Tetragonal V3Mo from first principles

This crystal was built from V3W (P4/mmm) by replacing W by Mo.

PBEsol: plane-wave DFT (our DFT code), gave the structure
HSE06: hybrid DFT (our DFT code), relaxed for itself

Computing times, on virtual CPUs of a shared AMD EPYC server
Method | k-points | One run
PBEsol (our DFT code) | 9×9×13 | 22 s on 1 CPU
r2SCAN (our DFT code) | 9×9×13 | 26 s on 1 CPU
HSE06 (our DFT code) | 7×7×11 | 45 s on 2 CPUs
HISS+SOC (our DFT code) | 7×7×11 | 2.6 min on 8 CPUs
PBEsol+DMFT (w2dynamics) | 20×14×14 | not given
One run is the wall time to compute the 4-atom cell from scratch, at fixed geometry with those k-points, plus any analysis of its bands, orbitals and charges, which differs between methods. DMFT's k-points and times are for primitive cells, which can have fewer atoms, and one run covers its bands and all the iterations of its loop.

The plasma energy is the unscreened one, from the bands' slopes on the Fermi surface, which was sampled on a fine grid of its own, and not on the k-mesh. It is not the plasmon's energy, which is shifted by transitions between bands. Among metals that have been measured, Drude fits to optical data mostly come within 10% of such values for simple and noble metals. They are up to about 40% lower for transition metals and their compounds, and lower still for strongly correlated ones. The mean over directions is a root mean square. The resistivity is only the part that phonons cause in a perfect, ordered crystal, by the Boltzmann equation with harmonic phonons and no thermal expansion. In tests, half of 74 compounds measured 1.1 to 2 times r2SCAN's value, or 1.2 to 2.1 times PBEsol's, in part from their defects. A quarter measured more, carbides often several times as much, and a few about a third less than was computed. With a mean free path under about 3 nm a real metal's resistivity begins to saturate. That is left out, and may be why PBEsol puts titanium's and vanadium's about 25% high. The mean over directions is the inverse of the mean conductivity, and is near a polycrystal's value. HSE06 tends to make a metal's bands too wide and its moments too large, so a GGA is often nearer to measurement.

The crystal is tetragonal (P4/mmm). Its primitive cell in fractional coordinates:
a, b, c = 4.24, 4.24, 3.002 Å; α, β, γ = 90°, 90°, 90°
V 0 0 0
V 0 0.5 0.5
V 0.5 0 0.5
Mo 0.5 0.5 0

Method | Formation energy (eV/atom) | Volume per atom (Å³) | Resistivity from phonons at 300 K (mean over directions), in μΩ cm | Drude plasma energy (mean over directions), in eV
PBEsol | −0.065 | 13.50 | 18.4 | 7.50
HSE06 | −0.064 | 13.58 | n/a | n/a

It has no band gap in PBEsol, and the states at the Fermi level are mainly V d. It has none in HSE06 or HISS+SOC either. SCAN+rVV10 in the program VASP has no result, as its relaxation didn't settle in 14 steps. Dynamical mean-field theory (PBEsol+DMFT in w2dynamics; U = 3.2 eV and J = 0.53 eV on Mo d; U = 4.9 eV and J = 0.64 eV on V d) describes the paramagnet at 600 K. Such results depend on U and J. The paramagnet is a Fermi liquid. It has a mass enhancement of 1.3 and no large unscreened d moment.

At 0 K, PBEsol finds no imaginary vibration in a supercell of 144 atoms, though r2SCAN in our DFT code finds an imaginary vibration in a supercell of 720 atoms, which may only come from too few k-points.